Relaxed structures: Mn6RuPtN2

In Mn6RuPtN2, every N atom was replaced by C, O or As. Each began in the structure of Mn6RuPtN2, and the atoms and the lattice relaxed within its symmetry.

Mn6RuPtC2 (P4/mmm), held on the lattice of Mn6RuPtN2, spin-polarized, relaxed in PBEsol (VASP) (doubtful):
{"group": "P4/mmm", "cell": {"a": 3.783, "c": 7.663}, "sites": [["C", "2h", 0.5, 0.5, 0.2495], ["Mn", "1c", 0.5, 0.5, 0], ["Mn", "1d", 0.5, 0.5, 0.5], ["Mn", "4i", 0, 0.5, 0.2296], ["Pt", "1b", 0, 0, 0.5], ["Ru", "1a", 0, 0, 0]]}
